Relaxed structures: TaTi4C5

Biaxial strain was applied to TaTi4C5 in the (100) plane. Positive strain is tensile. Indices refer to the conventional cell of the ordered crystal (I4/mmm). On the cubic axes of the simpler crystal in which Ti and Ta aren't told apart, (100) is of the type {110}. The atoms and the rest of the lattice relaxed, so that the only stress is the imposed one.

TaTi4C5 (I4/mmm), relaxed in PBE (VASP):
{"group": "I4/mmm", "cell": {"a": 3.094, "c": 21.79}, "sites": [["C", "2b", 0, 0, 0.5], ["C", "4e", 0, 0, 0.1012], ["C", "4e", 0, 0, 0.2997], ["Ta", "2a", 0, 0, 0], ["Ti", "4e", 0, 0, 0.2009], ["Ti", "4e", 0, 0, 0.397]]}

TaTi4C5 (I4/mmm), -0.8% biaxial strain in the (100) plane, relaxed in PBE (VASP):
{"group": "Immm", "cell": {"a": 3.069, "b": 3.107, "c": 21.616}, "sites": [["C", "2c", 0, 0, 0.5], ["C", "4i", 0, 0, 0.1013], ["C", "4i", 0, 0, 0.2996], ["Ta", "2a", 0, 0, 0], ["Ti", "4i", 0, 0, 0.2009], ["Ti", "4i", 0, 0, 0.3972]]}

TaTi4C5 (I4/mmm), +0.8% biaxial strain in the (100) plane, relaxed in PBE (VASP):
{"group": "Immm", "cell": {"a": 3.08, "b": 3.118, "c": 21.964}, "sites": [["C", "2c", 0, 0, 0.5], ["C", "4i", 0, 0, 0.101], ["C", "4i", 0, 0, 0.2997], ["Ta", "2a", 0, 0, 0], ["Ti", "4i", 0, 0, 0.2009], ["Ti", "4i", 0, 0, 0.3969]]}

TaTi4C5 (I4/mmm), +1.6% biaxial strain in the (100) plane, relaxed in PBE (VASP):
{"group": "Immm", "cell": {"a": 3.067, "b": 3.143, "c": 22.139}, "sites": [["C", "2c", 0, 0, 0.5], ["C", "4i", 0, 0, 0.1009], ["C", "4i", 0, 0, 0.2997], ["Ta", "2a", 0, 0, 0], ["Ti", "4i", 0, 0, 0.201], ["Ti", "4i", 0, 0, 0.3968]]}

TaTi4C5 (I4/mmm), +1.6% biaxial strain in the (100) plane, other dimensions held, relaxed in PBE (VASP):
{"group": "Immm", "cell": {"a": 3.094, "b": 3.143, "c": 22.139}, "sites": [["C", "2c", 0, 0, 0.5], ["C", "4i", 0, 0, 0.1009], ["C", "4i", 0, 0, 0.2997], ["Ta", "2a", 0, 0, 0], ["Ti", "4i", 0, 0, 0.201], ["Ti", "4i", 0, 0, 0.3968]]}
